Relaxed structures from a DFT study of As on Sc's site in Sc2O3 (Ia-3)

They can include metastable forms and reference structures, such as a clean host or a free molecule. Learned potentials proposed many of the starting structures, and made any amorphous part.

A periodic cell (96 O and 64 Sc atoms), relaxed in r2SCAN:
160
Lattice="-9.8336 -9.8336 0 -9.8336 0 -9.8336 0 -9.8336 -9.8336" pbc="T T T"
O -11.227 -11.121 -18.728
O -13.813 -13.357 -18.378
O -16.039 -15.689 -18.274
Sc -12.644 -14.751 -17.209
Sc -11.941 -9.832 -17.209
Sc -14.752 -12.291 -16.857
Sc -9.834 -7.375 -16.858
O -16.04 -13.812 -16.144
O -13.461 -10.771 -16.144
O -8.545 -8.894 -16.143
O -15.687 -18.273 -16.038
O -13.812 -16.144 -16.039
O -10.772 -11.225 -16.039
O -18.274 -16.04 -15.688
O -13.358 -13.461 -15.69
O -11.226 -8.543 -15.689
Sc -12.291 -16.857 -14.75
Sc -14.751 -14.751 -14.751
Sc -17.21 -12.644 -14.751
Sc -12.293 -11.941 -14.752
Sc -9.834 -9.833 -14.75
Sc -7.375 -7.727 -14.749
O -13.356 -18.379 -13.813
O -16.143 -16.039 -13.811
O -11.227 -13.461 -13.812
O -8.441 -11.123 -13.812
O -13.356 -8.545 -13.813
O -10.771 -16.143 -13.461
O -15.689 -13.357 -13.461
O -13.813 -11.228 -13.462
O -8.895 -8.442 -13.462
O -10.771 -6.309 -13.461
O -13.461 -15.689 -13.357
O -18.378 -13.813 -13.357
O -8.545 -13.813 -13.357
O -11.122 -10.773 -13.358
O -6.206 -8.896 -13.357
Sc -14.749 -17.21 -12.644
Sc -9.833 -12.292 -12.643
Sc -16.856 -14.75 -12.291
Sc -11.94 -14.75 -12.291
Sc -12.643 -9.835 -12.293
Sc -7.726 -9.835 -12.292
Sc -2.81 -9.835 -12.293
Sc -11.939 -4.916 -12.291
Sc -9.833 -17.209 -11.941
Sc -14.75 -12.292 -11.94
Sc -4.917 -12.292 -11.94
Sc -9.833 -7.375 -11.941
O -11.122 -18.729 -11.228
O -8.544 -15.689 -11.226
O -13.461 -13.812 -11.226
O -16.039 -10.773 -11.226
O -6.205 -10.772 -11.226
O -11.122 -8.896 -11.228
O -8.544 -5.856 -11.226
O -10.771 -13.356 -11.121
O -18.729 -11.228 -11.122
O -8.896 -11.228 -11.122
O -13.811 -8.442 -11.123
O -3.977 -8.442 -11.123
O -5.854 -6.31 -11.123
O -10.771 -3.522 -11.121
O -11.226 -16.039 -10.772
O -16.143 -13.461 -10.771
O -6.31 -13.46 -10.771
O -13.357 -11.123 -10.772
O -3.523 -11.123 -10.772
O -8.44 -8.546 -10.773
O -11.225 -6.205 -10.772
Sc -7.375 -16.858 -9.835
Sc -9.833 -14.75 -9.834
Sc -12.292 -12.643 -9.832
Sc -17.21 -11.94 -9.832
Sc -7.376 -11.94 -9.832
Sc -14.75 -9.834 -9.833
Sc -9.834 -9.834 -9.834
Sc -4.917 -9.834 -9.834
Sc -12.291 -7.727 -9.835
Sc -2.458 -7.727 -9.835
Sc -7.375 -7.024 -9.835
Sc -9.833 -4.917 -9.834
Sc -4.917 -4.917 -9.834
Sc -12.292 -2.809 -9.832
O -8.441 -13.462 -8.895
O -11.227 -11.121 -8.894
O -16.144 -8.545 -8.895
O -6.31 -8.544 -8.895
O -13.357 -6.207 -8.896
O -3.524 -6.207 -8.897
O -8.441 -3.628 -8.895
O -8.896 -16.145 -8.546
O -13.813 -13.357 -8.544
O -15.69 -11.225 -8.544
O -5.856 -11.225 -8.544
O -10.772 -8.44 -8.545
O -0.938 -8.44 -8.545
O -8.896 -6.311 -8.546
O -11.123 -13.812 -8.441
O -8.545 -10.772 -8.439
O -13.462 -8.895 -8.441
O -3.628 -8.895 -8.441
O -6.206 -5.855 -8.441
O -11.123 -3.978 -8.441
O -8.545 -0.938 -8.44
Sc -9.834 -12.292 -7.726
Sc -14.75 -7.375 -7.727
Sc -4.917 -7.375 -7.727
Sc -9.834 -2.458 -7.726
Sc -7.728 -14.751 -7.376
Sc -16.858 -9.833 -7.373
Sc -11.941 -9.832 -7.375
Sc -7.024 -9.832 -7.374
Sc -7.728 -4.917 -7.376
Sc -2.811 -4.917 -7.376
Sc -9.834 -7.375 -7.024
Sc -4.918 -2.457 -7.023
O -13.462 -10.771 -6.31
O -8.545 -8.894 -6.309
O -11.122 -5.854 -6.311
O -1.289 -5.854 -6.311
O -6.207 -3.978 -6.31
O -8.896 -13.358 -6.206
O -10.772 -11.225 -6.205
O -5.854 -8.439 -6.205
O -3.978 -6.31 -6.206
O -8.896 -3.524 -6.206
O -6.311 -11.122 -5.854
O -11.226 -8.543 -5.855
O -8.44 -6.206 -5.855
O -3.524 -3.628 -5.856
O -6.311 -1.289 -5.854
Sc -12.293 -11.94 -4.918
Sc -9.834 -9.833 -4.917
Sc -4.917 -9.833 -4.917
Sc -7.374 -7.726 -4.916
Sc -2.458 -7.023 -4.917
Sc -9.834 -4.917 -4.917
Sc -4.917 -4.917 -4.917
Sc 0 -4.917 -4.917
Sc -7.376 -2.81 -4.917
Sc -4.917 0 -4.917
O -8.441 -11.124 -3.978
O -6.309 -6.206 -3.977
O -1.393 -3.627 -3.979
O -8.895 -8.442 -3.628
O -5.855 -3.523 -3.628
O -3.98 -1.394 -3.628
O -11.122 -10.773 -3.524
O -6.206 -8.896 -3.523
O -3.627 -5.855 -3.523
Sc -9.833 -12.292 -2.809
Sc -4.915 -7.376 -2.81
Sc -7.726 -9.835 -2.458
Sc -7.023 -4.916 -2.458
O -3.628 -3.978 -1.393
O -5.854 -6.31 -1.289
O -8.44 -8.546 -0.939
Sc -4.917 -4.917 0
Sc 0 0 0

A periodic cell (1 As, 96 O and 63 Sc atoms), relaxed in r2SCAN:
160
Lattice="-9.8336 -9.8336 0 -9.8336 0 -9.8336 0 -9.8336 -9.8336" pbc="T T T"
O -11.302 -11.151 -18.657
O -13.827 -13.363 -18.377
O -16.043 -15.689 -18.272
Sc -12.651 -14.752 -17.215
Sc -11.941 -9.805 -17.226
Sc -14.745 -12.285 -16.857
Sc -9.851 -7.363 -16.839
O -16.041 -13.807 -16.143
O -13.465 -10.761 -16.138
O -8.544 -8.885 -16.148
O -15.678 -18.27 -16.028
O -13.819 -16.146 -16.041
O -10.769 -11.219 -16.017
O -18.267 -16.021 -15.673
O -13.356 -13.458 -15.69
O -11.214 -8.537 -15.633
Sc -12.301 -16.858 -14.761
Sc -14.753 -14.748 -14.752
Sc -12.291 -11.931 -14.755
Sc -9.834 -9.832 -14.754
Sc -17.205 -12.643 -14.748
Sc -4.916 -9.83 -14.747
Sc -7.375 -7.724 -14.748
Sc -9.83 -4.914 -14.741
O -13.345 -18.384 -13.807
O -16.141 -16.039 -13.807
O -11.232 -13.461 -13.815
O -8.437 -11.129 -13.807
O -13.363 -8.539 -13.809
O -10.777 -16.141 -13.475
O -15.693 -13.358 -13.46
O -13.823 -11.224 -13.46
O -8.887 -8.438 -13.459
O -10.771 -6.3 -13.454
O -13.463 -15.691 -13.364
O -8.55 -13.822 -13.361
O -6.201 -8.896 -13.351
O -18.384 -13.795 -13.339
O -11.124 -10.776 -13.345
Sc -14.745 -17.211 -12.641
Sc -9.836 -12.294 -12.646
Sc -16.861 -14.755 -12.287
Sc -11.952 -14.741 -12.301
Sc -2.819 -9.859 -12.292
Sc -12.648 -9.836 -12.295
Sc -7.727 -9.839 -12.295
Sc -11.945 -4.916 -12.284
Sc -9.825 -17.159 -11.979
Sc -14.762 -12.292 -11.938
Sc -4.923 -12.298 -11.94
Sc -9.837 -7.381 -11.944
O -11.034 -18.79 -11.189
O -8.546 -15.695 -11.231
O -13.471 -13.812 -11.23
O -16.075 -10.779 -11.221
O -6.211 -10.779 -11.231
O -11.128 -8.898 -11.228
O -8.548 -5.868 -11.236
O -10.777 -13.364 -11.122
O -8.901 -11.233 -11.122
O -18.812 -11.11 -11.08
O -3.949 -8.454 -11.136
O -13.818 -8.439 -11.125
O -5.851 -6.317 -11.12
O -10.766 -3.51 -11.121
O -11.231 -16.054 -10.8
O -16.153 -13.461 -10.768
O -6.316 -13.466 -10.775
O -13.369 -11.123 -10.774
O -3.53 -11.127 -10.779
O -8.447 -8.554 -10.772
O -11.24 -6.209 -10.779
Sc -7.362 -16.839 -9.81
Sc -9.844 -14.758 -9.827
Sc -12.301 -12.647 -9.835
Sc -17.205 -11.943 -9.775
Sc -7.381 -11.945 -9.836
Sc -14.757 -9.833 -9.836
Sc -9.839 -9.837 -9.839
Sc -4.921 -9.837 -9.835
Sc -12.298 -7.728 -9.839
Sc -2.482 -7.697 -9.803
Sc -7.385 -7.029 -9.838
Sc -9.843 -4.924 -9.831
Sc -4.932 -4.913 -9.831
Sc -12.291 -2.803 -9.814
O -8.449 -13.468 -8.899
O -11.235 -11.129 -8.896
O -16.163 -8.549 -8.898
O -6.329 -8.549 -8.901
O -13.366 -6.212 -8.898
O -3.547 -6.198 -8.899
O -8.45 -3.663 -8.925
O -15.644 -11.229 -8.55
O -8.904 -6.325 -8.55
O -8.89 -16.145 -8.543
O -13.812 -13.363 -8.542
O -5.863 -11.231 -8.546
O -10.781 -8.445 -8.548
O -11.134 -4.012 -8.453
O -11.128 -13.821 -8.444
O -8.552 -10.779 -8.441
O -13.471 -8.899 -8.441
O -3.68 -8.908 -8.438
O -1.106 -8.266 -8.449
O -6.219 -5.856 -8.443
O -8.445 -1.09 -8.315
Sc -9.839 -12.297 -7.73
Sc -14.755 -7.381 -7.725
Sc -4.936 -7.377 -7.728
Sc -9.858 -2.44 -7.725
Sc -7.731 -14.747 -7.368
Sc -16.857 -9.847 -7.356
Sc -11.945 -9.836 -7.383
Sc -7.03 -9.838 -7.382
Sc -7.74 -4.916 -7.386
Sc -2.815 -4.926 -7.372
Sc -9.84 -7.377 -7.03
Sc -4.911 -2.461 -7.019
O -13.456 -10.772 -6.306
O -8.55 -8.9 -6.315
O -11.13 -5.862 -6.316
O -1.292 -5.829 -6.286
O -6.21 -3.979 -6.319
O -8.895 -13.349 -6.201
O -10.769 -11.228 -6.206
O -5.864 -8.438 -6.209
O -3.982 -6.314 -6.207
O -8.906 -3.536 -6.209
O -6.317 -11.119 -5.85
O -11.23 -8.549 -5.857
O -8.447 -6.208 -5.861
O -3.52 -3.63 -5.852
O -6.294 -1.293 -5.84
Sc -12.294 -11.938 -4.924
Sc -9.838 -9.829 -4.927
Sc -4.906 -9.831 -4.927
Sc -7.374 -7.716 -4.936
Sc -2.455 -7.019 -4.909
Sc -9.84 -4.908 -4.934
Sc -4.921 -4.916 -4.923
Sc -7.385 -2.811 -4.929
O -8.44 -11.123 -3.955
O -6.312 -6.204 -3.981
O -1.392 -3.613 -3.968
O -8.893 -8.432 -3.64
O -5.859 -3.523 -3.633
O -3.972 -1.394 -3.622
O -11.123 -10.762 -3.527
O -6.203 -8.888 -3.532
O -3.631 -5.848 -3.521
Sc -9.863 -12.295 -2.813
Sc -4.912 -7.368 -2.811
Sc -7.697 -9.827 -2.509
Sc -7.024 -4.912 -2.467
O -3.634 -3.983 -1.393
O -5.861 -6.313 -1.288
O -8.444 -8.541 -0.974
As -9.754 -9.742 -0.154
Sc -4.913 -4.915 -0.002

A periodic cell (1 As, 96 O and 63 Sc atoms, charge +1, atomic moments summing to 0.8 μB), relaxed in r2SCAN:
160
Lattice="-9.8336 -9.8336 0 -9.8336 0 -9.8336 0 -9.8336 -9.8336" pbc="T T T"
O -11.153 -11.079 -18.816
O -13.806 -13.348 -18.387
O -16.045 -15.688 -18.275
Sc -12.643 -14.742 -17.207
Sc -11.932 -9.846 -17.201
Sc -14.754 -12.292 -16.86
Sc -9.807 -7.372 -16.852
O -13.456 -10.77 -16.151
O -16.043 -13.807 -16.143
O -10.774 -11.233 -16.069
O -8.54 -8.899 -16.142
O -15.688 -18.274 -16.044
O -13.808 -16.143 -16.042
O -18.274 -16.045 -15.688
O -13.362 -13.46 -15.691
O -11.227 -8.546 -15.725
Sc -12.293 -16.86 -14.754
Sc -14.754 -14.753 -14.754
Sc -12.296 -11.946 -14.753
Sc -9.833 -9.838 -14.752
Sc -17.208 -12.642 -14.742
Sc -7.37 -7.727 -14.742
O -13.348 -18.388 -13.805
O -16.143 -16.042 -13.808
O -11.232 -13.466 -13.814
O -8.444 -11.123 -13.814
O -13.355 -8.545 -13.817
O -10.77 -16.151 -13.456
O -15.69 -13.362 -13.46
O -13.814 -11.232 -13.466
O -8.898 -8.446 -13.466
O -10.773 -6.313 -13.467
O -13.46 -15.691 -13.363
O -8.545 -13.817 -13.354
O -11.125 -10.773 -13.369
O -6.2 -8.894 -13.354
O -18.388 -13.805 -13.348
Sc -14.741 -17.208 -12.642
Sc -9.835 -12.295 -12.646
Sc -16.86 -14.754 -12.293
Sc -11.946 -14.752 -12.295
Sc -2.815 -9.86 -12.296
Sc -12.645 -9.835 -12.295
Sc -7.726 -9.836 -12.291
Sc -11.94 -4.925 -12.298
Sc -9.846 -17.2 -11.932
Sc -14.752 -12.295 -11.946
Sc -4.925 -12.298 -11.94
Sc -9.832 -7.377 -11.942
O -11.079 -18.815 -11.153
O -8.546 -15.725 -11.227
O -13.466 -13.814 -11.232
O -16.069 -10.774 -11.234
O -6.201 -10.769 -11.223
O -11.124 -8.896 -11.229
O -8.544 -5.854 -11.223
O -10.773 -13.368 -11.124
O -18.816 -11.152 -11.079
O -8.896 -11.23 -11.124
O -13.813 -8.444 -11.123
O -3.941 -8.44 -11.121
O -5.85 -6.312 -11.122
O -10.768 -3.525 -11.127
O -11.233 -16.069 -10.774
O -16.151 -13.456 -10.77
O -6.313 -13.466 -10.773
O -13.369 -11.125 -10.773
O -3.525 -11.128 -10.768
O -8.438 -8.544 -10.772
O -11.222 -6.201 -10.77
Sc -12.296 -2.815 -9.86
Sc -7.372 -16.852 -9.808
Sc -9.838 -14.751 -9.833
Sc -12.295 -12.645 -9.834
Sc -17.201 -11.932 -9.847
Sc -7.377 -11.941 -9.832
Sc -14.752 -9.833 -9.838
Sc -9.834 -9.834 -9.834
Sc -4.916 -9.835 -9.829
Sc -12.29 -7.726 -9.835
Sc -2.466 -7.735 -9.82
Sc -7.372 -7.022 -9.833
Sc -9.829 -4.916 -9.835
Sc -4.917 -4.917 -9.834
O -8.445 -13.466 -8.898
O -11.23 -11.123 -8.896
O -16.142 -8.54 -8.899
O -6.298 -8.542 -8.894
O -13.354 -6.201 -8.895
O -3.516 -6.212 -8.898
O -8.434 -3.598 -8.893
O -0.852 -8.514 -8.588
O -8.9 -16.142 -8.54
O -13.818 -13.355 -8.545
O -15.726 -11.227 -8.547
O -5.854 -11.223 -8.544
O -10.771 -8.438 -8.544
O -8.895 -6.299 -8.543
O -8.588 -0.853 -8.514
O -11.123 -13.813 -8.444
O -8.544 -10.772 -8.438
O -13.466 -8.898 -8.445
O -3.598 -8.893 -8.434
O -6.201 -5.853 -8.436
O -11.121 -3.942 -8.44
Sc -9.835 -12.29 -7.726
Sc -14.742 -7.37 -7.727
Sc -4.915 -7.372 -7.721
Sc -9.821 -2.467 -7.735
Sc -7.727 -14.742 -7.37
Sc -16.853 -9.807 -7.371
Sc -11.942 -9.832 -7.377
Sc -7.022 -9.832 -7.372
Sc -7.721 -4.915 -7.372
Sc -2.808 -4.914 -7.375
Sc -9.832 -7.373 -7.022
Sc -4.926 -2.46 -7.025
O -13.467 -10.773 -6.314
O -8.543 -8.894 -6.298
O -1.28 -5.862 -6.319
O -11.122 -5.85 -6.313
O -6.207 -3.977 -6.305
O -8.894 -13.354 -6.2
O -10.77 -11.221 -6.201
O -5.853 -8.435 -6.201
O -3.977 -6.305 -6.207
O -8.898 -3.516 -6.212
O -6.313 -11.122 -5.85
O -11.223 -8.544 -5.854
O -8.436 -6.202 -5.854
O -3.524 -3.625 -5.86
O -6.319 -1.28 -5.862
Sc -12.298 -11.94 -4.926
Sc -9.834 -9.829 -4.916
Sc -4.917 -9.834 -4.917
Sc -7.372 -7.721 -4.915
Sc -2.46 -7.025 -4.926
Sc -9.834 -4.917 -4.917
Sc -4.914 -4.914 -4.914
Sc 0 -4.917 -4.917
Sc -7.375 -2.807 -4.914
Sc -4.917 0 -4.917
O -6.305 -6.207 -3.977
O -1.393 -3.623 -3.979
O -8.44 -11.121 -3.942
O -8.893 -8.434 -3.598
O -5.859 -3.524 -3.625
O -3.979 -1.393 -3.623
O -11.127 -10.768 -3.526
O -6.211 -8.898 -3.516
O -3.625 -5.86 -3.525
Sc -9.86 -12.295 -2.815
Sc -4.913 -7.375 -2.807
Sc -7.735 -9.82 -2.467
Sc -7.024 -4.925 -2.46
O -3.623 -3.979 -1.393
O -5.862 -6.319 -1.28
O -8.514 -8.588 -0.852
Sc -4.917 -4.917 0
As 0 0 0

A periodic cell (1 As, 48 O and 31 Sc atoms), relaxed in r2SCAN:
80
Lattice="0 0 -9.8336 0 9.8336 0 9.8336 0 0" pbc="T T T"
Sc 0.005 4.897 -9.829
Sc 4.925 4.902 -9.828
Sc 2.493 7.685 -9.828
As 0.059 9.707 -9.773
O 3.516 1.278 -8.887
O 6.31 3.618 -8.894
O 1.401 6.195 -8.879
O 8.52 8.56 -8.945
O 8.794 1.457 -8.471
O 0.94 3.51 -8.535
O 5.86 6.31 -8.544
O 3.961 8.419 -8.538
O 1.279 8.869 -8.453
O 6.181 0.905 -8.444
O 3.641 3.976 -8.43
O 8.541 5.864 -8.43
Sc 4.923 2.447 -7.73
Sc 0.003 7.326 -7.696
Sc 2.825 0.007 -7.362
Sc 7.723 0.025 -7.366
Sc 2.117 4.896 -7.367
Sc 7.019 4.903 -7.371
Sc 9.822 2.455 -7.012
Sc 4.915 7.362 -7.017
O 1.284 0.916 -6.328
O 8.542 3.981 -6.296
O 3.629 5.846 -6.301
O 6.203 8.885 -6.314
O 3.979 1.384 -6.208
O 5.859 3.508 -6.2
O 0.943 6.298 -6.191
O 8.889 8.431 -6.224
O 3.517 8.535 -5.851
O 8.435 1.271 -5.82
O 1.397 3.622 -5.847
O 6.311 6.194 -5.849
Sc 2.452 2.094 -4.924
Sc 7.381 2.8 -4.9
Sc 0.004 4.9 -4.901
Sc 4.918 4.902 -4.915
Sc 2.462 7.012 -4.901
Sc 7.372 7.721 -4.92
Sc 0.001 9.822 -4.909
Sc 4.92 9.822 -4.919
O 6.299 1.281 -3.98
O 3.52 3.613 -3.98
O 8.44 6.199 -3.974
O 1.386 8.523 -3.954
O 0.93 1.386 -3.659
O 8.903 3.519 -3.621
O 3.984 6.296 -3.622
O 5.852 8.429 -3.629
O 3.63 0.927 -3.536
O 6.209 3.97 -3.515
O 1.29 5.849 -3.513
O 8.542 8.875 -3.526
Sc 4.912 2.447 -2.809
Sc 9.815 7.359 -2.814
Sc 2.122 0.011 -2.47
Sc 7.026 0.004 -2.458
Sc 2.814 4.902 -2.454
Sc 7.74 4.896 -2.45
Sc 0.015 2.433 -2.102
Sc 4.923 7.364 -2.107
O 8.51 0.993 -1.455
O 1.293 4.004 -1.379
O 6.216 5.847 -1.391
O 3.616 8.865 -1.398
O 5.819 1.371 -1.289
O 3.992 3.526 -1.289
O 8.898 6.306 -1.281
O 0.901 8.449 -1.227
O 1.515 1.342 -1.05
O 8.446 3.633 -0.922
O 3.532 6.189 -0.936
O 6.316 8.536 -0.931
Sc 7.387 2.09 -0.01
Sc 2.466 2.814 -0.004
Sc 7.368 7.008 -0.016
Sc 4.907 9.825 -0.003

A periodic cell (48 O and 32 Sc atoms), relaxed in HSE06:
80
Lattice="0 0 -9.8336 0 9.8336 0 9.8336 0 0" pbc="T T T"
O 3.528 1.292 -8.892
O 6.306 3.625 -8.893
O 1.389 6.209 -8.893
O 8.445 8.542 -8.893
O 8.893 1.389 -8.542
O 0.941 3.528 -8.542
O 5.857 6.305 -8.541
O 3.976 8.445 -8.542
O 6.209 0.941 -8.445
O 3.625 3.976 -8.445
O 8.542 5.857 -8.445
O 1.292 8.893 -8.445
Sc 4.917 2.458 -7.728
Sc 0 7.375 -7.728
Sc 2.811 0 -7.375
Sc 7.728 0 -7.375
Sc 2.106 4.917 -7.375
Sc 7.022 4.917 -7.375
Sc 0 2.458 -7.022
Sc 4.917 7.375 -7.022
O 1.292 0.941 -6.305
O 8.541 3.976 -6.305
O 3.625 5.857 -6.306
O 6.209 8.893 -6.305
O 3.976 1.389 -6.208
O 5.857 3.528 -6.209
O 0.941 6.306 -6.209
O 8.893 8.445 -6.209
O 8.445 1.292 -5.857
O 1.389 3.625 -5.858
O 6.306 6.208 -5.857
O 3.528 8.541 -5.858
Sc 0 0 -4.917
Sc 4.917 0 -4.917
Sc 2.458 2.106 -4.917
Sc 7.375 2.811 -4.917
Sc 0 4.917 -4.917
Sc 4.917 4.917 -4.917
Sc 2.458 7.022 -4.917
Sc 7.375 7.728 -4.917
O 6.305 1.292 -3.976
O 3.528 3.625 -3.976
O 8.445 6.209 -3.976
O 1.389 8.542 -3.976
O 0.941 1.389 -3.625
O 8.893 3.528 -3.625
O 3.976 6.306 -3.625
O 5.858 8.445 -3.625
O 3.625 0.941 -3.528
O 6.209 3.976 -3.528
O 1.292 5.858 -3.528
O 8.542 8.893 -3.528
Sc 4.917 2.458 -2.811
Sc 0 7.375 -2.811
Sc 2.105 0 -2.458
Sc 7.022 0 -2.459
Sc 2.811 4.917 -2.458
Sc 7.728 4.917 -2.458
Sc 0 2.459 -2.106
Sc 4.917 7.375 -2.106
O 8.542 0.941 -1.389
O 1.292 3.976 -1.389
O 6.209 5.858 -1.389
O 3.625 8.893 -1.389
O 5.857 1.389 -1.292
O 3.976 3.528 -1.292
O 8.893 6.306 -1.292
O 0.94 8.445 -1.292
O 1.389 1.292 -0.941
O 8.445 3.625 -0.941
O 3.528 6.209 -0.941
O 6.305 8.542 -0.941
Sc 0 0 0
Sc 4.917 0 0
Sc 7.375 2.106 0
Sc 2.459 2.811 0
Sc 0 4.917 0
Sc 4.917 4.917 0
Sc 7.375 7.023 0
Sc 2.459 7.728 0

A periodic cell (1 As, 48 O and 31 Sc atoms, charge +2), relaxed in HSE06:
80
Lattice="0 0 -9.8336 0 9.8336 0 9.8336 0 0" pbc="T T T"
Sc 7.357 2.088 -9.824
Sc 2.469 2.819 -9.782
O 8.607 8.636 -9.099
O 3.562 1.305 -8.901
O 6.324 3.621 -8.897
O 1.385 6.261 -8.894
O 9.095 1.225 -8.638
O 5.859 6.325 -8.561
O 1.197 9.097 -8.61
O 6.261 0.941 -8.45
O 0.934 3.563 -8.532
O 8.54 5.927 -8.454
O 3.905 8.451 -8.544
O 3.623 3.978 -8.441
Sc 4.938 2.474 -7.72
Sc 0.01 7.358 -7.749
Sc 2.818 0.054 -7.366
Sc 2.115 4.938 -7.361
Sc 7.027 4.935 -7.374
Sc 7.744 9.821 -7.361
Sc 0.053 2.47 -7.018
Sc 4.897 7.372 -7.03
O 1.303 0.935 -6.272
O 8.557 3.973 -6.327
O 3.62 5.868 -6.298
O 8.891 8.447 -6.264
O 6.211 8.895 -6.328
O 3.977 1.395 -6.213
O 5.866 3.538 -6.215
O 0.938 6.326 -6.215
O 8.451 1.291 -5.931
O 1.394 3.623 -5.858
O 6.294 6.212 -5.87
O 3.507 8.558 -5.863
Sc 4.915 0 -4.919
Sc 9.832 -0.001 -4.919
Sc 2.474 2.115 -4.897
Sc 7.37 2.804 -4.938
Sc -0.001 4.917 -4.919
Sc 4.915 4.916 -4.92
Sc 2.461 7.027 -4.9
Sc 7.358 7.718 -4.942
O 6.324 1.275 -3.975
O 3.537 3.621 -3.968
O 8.437 6.21 -3.981
O 1.381 8.541 -3.909
O 0.941 1.386 -3.575
O 8.894 3.507 -3.625
O 3.965 6.295 -3.623
O 5.854 8.438 -3.625
O 8.527 8.898 -3.565
O 3.62 0.938 -3.51
O 6.212 3.965 -3.541
O 1.274 5.861 -3.51
Sc 4.934 2.461 -2.808
Sc 9.778 7.363 -2.821
Sc 2.086 0.011 -2.477
Sc 2.804 4.898 -2.464
Sc 7.717 4.894 -2.478
Sc 7.014 9.78 -2.472
Sc 9.82 2.475 -2.091
Sc 4.893 7.359 -2.118
O 1.29 3.906 -1.384
O 6.209 5.855 -1.399
O 3.57 8.892 -1.388
O 5.926 1.382 -1.294
O 3.972 3.508 -1.278
O 8.896 6.27 -1.308
O 8.635 0.737 -1.226
O 0.735 8.608 -1.2
O 8.446 3.571 -0.944
O 3.506 6.212 -0.941
O 6.269 8.529 -0.938
O 1.224 1.198 -0.74
Sc 7.362 7.014 -0.056
As -0.001 -0.001 -0.002
Sc 4.915 -0.001 -0.002
Sc 4.916 4.917 -0.003
Sc 9.832 4.917 -0.003
Sc 2.473 7.746 -0.015

A periodic cell (1 As, 48 O and 31 Sc atoms, charge +1, net moment 1 μB), relaxed in HSE06:
80
Lattice="0 0 -9.8336 0 9.8336 0 9.8336 0 0" pbc="T T T"
Sc 7.366 2.097 -9.83
Sc 2.465 2.818 -9.807
O 8.514 8.587 -8.984
O 3.545 1.299 -8.897
O 6.314 3.623 -8.897
O 1.386 6.234 -8.894
O 8.98 1.318 -8.59
O 5.858 6.314 -8.553
O 0.938 3.546 -8.537
O 8.54 5.89 -8.451
O 3.943 8.449 -8.544
O 1.245 8.981 -8.518
O 6.233 0.941 -8.449
O 3.624 3.978 -8.443
Sc 4.928 2.467 -7.726
Sc 0.004 7.366 -7.739
Sc 2.817 0.029 -7.37
Sc 2.109 4.929 -7.369
Sc 7.024 4.925 -7.377
Sc 7.735 9.828 -7.369
Sc 0.028 2.466 -7.018
Sc 4.906 7.373 -7.027
O 1.298 0.939 -6.29
O 8.549 3.975 -6.317
O 3.622 5.862 -6.302
O 6.209 8.894 -6.318
O 3.977 1.392 -6.211
O 5.861 3.533 -6.213
O 0.938 6.315 -6.212
O 8.89 8.446 -6.237
O 8.448 1.292 -5.892
O 1.392 3.625 -5.858
O 6.299 6.21 -5.865
O 3.518 8.55 -5.861
Sc -0.001 -0.001 -4.919
Sc 4.916 0 -4.919
Sc 2.466 2.11 -4.907
Sc 7.373 2.808 -4.929
Sc 4.916 4.917 -4.919
Sc 9.833 4.916 -4.919
Sc 2.459 7.025 -4.91
Sc 7.365 7.723 -4.931
O 6.313 1.283 -3.977
O 3.533 3.623 -3.973
O 8.44 6.208 -3.981
O 1.383 8.541 -3.946
O 0.94 1.387 -3.602
O 8.893 3.518 -3.626
O 3.97 6.3 -3.625
O 5.854 8.441 -3.628
O 3.623 0.939 -3.521
O 6.209 3.97 -3.536
O 1.282 5.859 -3.522
O 8.533 8.895 -3.548
Sc 4.924 2.459 -2.811
Sc 9.803 7.367 -2.821
Sc 2.096 0.005 -2.47
Sc 2.807 4.907 -2.462
Sc 7.722 4.905 -2.47
Sc 7.014 9.804 -2.468
Sc 9.827 2.467 -2.099
Sc 4.904 7.367 -2.113
O 1.291 3.944 -1.387
O 6.207 5.855 -1.395
O 3.597 8.892 -1.39
O 8.586 0.851 -1.321
O 5.889 1.385 -1.294
O 3.974 3.519 -1.285
O 8.894 6.287 -1.302
O 0.851 8.515 -1.249
O 1.317 1.246 -0.855
O 8.445 3.599 -0.945
O 3.517 6.209 -0.942
O 6.287 8.534 -0.941
Sc 4.915 0 -0.003
As 9.832 -0.001 -0.003
Sc 4.916 4.917 -0.002
Sc 9.832 4.916 -0.002
Sc 7.366 7.014 -0.032
Sc 2.466 7.736 -0.007
